Relaxed structures: MgZn4O5

The amount of N in MgZn4O5 was varied, by putting it in place of one O atom (site 4 of 5) in cells of 30 and 10 atoms. In each cell the atoms and the lattice relaxed.

MgZn4O5 (R3m), relaxed in PBEsol+D3(BJ) (SIESTA):
{"group": "R3m", "cell": {"a": 3.212, "c": 39.134}, "sites": [["Mg", "3a", 0, 0, 0.7994], ["O", "3a", 0, 0, 0.05], ["O", "3a", 0, 0, 0.2503], ["O", "3a", 0, 0, 0.4502], ["O", "3a", 0, 0, 0.6501], ["O", "3a", 0, 0, 0.8498], ["Zn", "3a", 0, 0, 0.2002], ["Zn", "3a", 0, 0, 0.4], ["Zn", "3a", 0, 0, 0.6], ["Zn", "3a", 0, 0, 0.9999]]}

N substituting for O (site 4 of 5) in MgZn4O5 (R3m), 6.67% N, spin-polarized, relaxed in PBEsol (VASP):
30
Lattice="-4.8363 2.7993 -0.0016 4.8363 2.7993 -0.0016 0 1.8739 -13.2089" pbc="T T T"
O 0 1.87 -11.251
O -1.614 4.673 -11.256
O 1.614 4.673 -11.256
Zn -3.224 3.737 -10.561
Zn 3.224 3.737 -10.561
Zn 0 3.743 -10.518
O -3.216 3.734 -8.586
N 0 3.744 -8.624
O 3.216 3.734 -8.586
Mg -1.639 2.777 -7.916
Mg 1.639 2.777 -7.916
Mg 0 5.643 -7.923
O -1.624 2.797 -5.938
O 1.624 2.797 -5.938
O 0 5.621 -5.942
Zn 0 1.883 -5.268
Zn -1.6 4.664 -5.273
Zn 1.6 4.664 -5.273
O 0 1.872 -3.296
O -1.61 4.668 -3.301
O 1.61 4.668 -3.301
Zn -3.224 3.733 -2.647
Zn 0 3.735 -2.639
Zn 3.224 3.733 -2.647
O -3.225 3.733 -0.674
O 0 3.733 -0.669
O 3.225 3.733 -0.674
Zn -1.613 2.797 -0.011
Zn 1.613 2.797 -0.011
Zn 0 5.599 -0.01

N substituting for O (site 4 of 5) in MgZn4O5 (R3m), 6.67% N, spin-polarized, relaxed in PBEsol+D3(BJ) (SIESTA):
30
Lattice="-4.8021 2.7867 -0.0043 4.8021 2.7867 -0.0043 0 1.8782 -13.1493" pbc="T T T"
O 0 1.873 -11.204
O -1.607 4.665 -11.217
O 1.607 4.665 -11.217
Zn -3.201 3.729 -10.524
Zn 0 3.74 -10.507
Zn 3.201 3.729 -10.524
O -3.188 3.722 -8.557
N 0 3.737 -8.605
O 3.188 3.722 -8.557
Mg -1.624 2.767 -7.874
Mg 1.624 2.767 -7.874
Mg 0 5.625 -7.889
O -1.613 2.791 -5.901
O 1.613 2.791 -5.901
O 0 5.604 -5.912
Zn 0 1.882 -5.229
Zn -1.586 4.647 -5.24
Zn 1.586 4.647 -5.24
O 0 1.869 -3.273
O -1.598 4.651 -3.282
O 1.598 4.651 -3.282
Zn -3.201 3.72 -2.636
Zn 0 3.722 -2.624
Zn 3.201 3.72 -2.636
O -3.204 3.718 -0.676
O 0 3.717 -0.668
O 3.204 3.718 -0.676
Zn -1.604 2.784 -0.023
Zn 1.604 2.784 -0.023
Zn 0 5.572 -0.019

N substituting for O (site 4 of 5) in MgZn4O5 (R3m), 20% N, spin-polarized, relaxed in PBEsol (VASP):
10
Lattice="3.2183 0 0 -1.6091 2.7871 0 1.6091 0.929 13.4334" pbc="T T T"
O 1.609 2.787 1.926
Zn 0 1.858 2.689
N 0 1.858 4.607
Mg 1.609 0.929 5.467
O 1.609 0.929 7.438
Zn 1.609 2.787 8.125
O 1.609 2.787 10.088
Zn 3.218 1.858 10.764
O 3.218 1.858 12.724
Zn 1.609 0.929 13.414

N substituting for O (site 4 of 5) in MgZn4O5 (R3m), 20% N, spin-polarized, relaxed in PBEsol+D3(BJ) (SIESTA):
10
Lattice="3.1903 0 0 -1.5951 2.7629 0 1.5951 0.921 13.4309" pbc="T T T"
O 1.595 2.763 1.914
Zn 0 1.842 2.663
N 0 1.842 4.59
Mg 1.595 0.921 5.482
O 1.595 0.921 7.446
Zn 1.595 2.763 8.144
O 1.595 2.763 10.091
Zn 3.19 1.842 10.771
O 3.19 1.842 12.718
Zn 1.595 0.921 13.409
